Relaxed structures: Cr

In pure Cr, one Cr atom in 32 was replaced by Ga or Pb. All runs used one cell of 32 atoms, in which the atoms and the lattice relaxed.

Ga substituting for Cr in Cr (Im-3m), 1 in 32, relaxed in r2SCAN (VASP):
{"group": "Fm-3m", "cell": {"a": 11.306}, "sites": [["Cr", "4b", 0, 0, 0.5], ["Cr", "8c", 0.25, 0.25, 0.25], ["Cr", "24d", 0, 0.25, 0.25], ["Cr", "24e", 0, 0, 0.2486], ["Cr", "32f", 0.124, 0.124, 0.376], ["Cr", "32f", 0.1284, 0.1284, 0.1284], ["Ga", "4a", 0, 0, 0]]}

Ga substituting for Cr in Cr (Im-3m), 1 in 32, relaxed in PBEsol (VASP):
{"group": "Fm-3m", "cell": {"a": 11.274}, "sites": [["Cr", "4b", 0, 0, 0.5], ["Cr", "8c", 0.25, 0.25, 0.25], ["Cr", "24d", 0, 0.25, 0.25], ["Cr", "24e", 0, 0, 0.2487], ["Cr", "32f", 0.1241, 0.1241, 0.3759], ["Cr", "32f", 0.1282, 0.1282, 0.1282], ["Ga", "4a", 0, 0, 0]]}

Pb substituting for Cr in Cr (Im-3m), 1 in 32, relaxed in r2SCAN (VASP):
{"group": "Fm-3m", "cell": {"a": 11.402}, "sites": [["Cr", "4b", 0, 0, 0.5], ["Cr", "8c", 0.25, 0.25, 0.25], ["Cr", "24d", 0, 0.25, 0.25], ["Cr", "24e", 0, 0, 0.2537], ["Cr", "32f", 0.123, 0.123, 0.377], ["Cr", "32f", 0.1322, 0.1322, 0.1322], ["Pb", "4a", 0, 0, 0]]}

Pb substituting for Cr in Cr (Im-3m), 1 in 32, relaxed in PBEsol (VASP):
{"group": "Fm-3m", "cell": {"a": 11.366}, "sites": [["Cr", "4b", 0, 0, 0.5], ["Cr", "8c", 0.25, 0.25, 0.25], ["Cr", "24d", 0, 0.25, 0.25], ["Cr", "24e", 0, 0, 0.2536], ["Cr", "32f", 0.1233, 0.1233, 0.3767], ["Cr", "32f", 0.1319, 0.1319, 0.1319], ["Pb", "4a", 0, 0, 0]]}
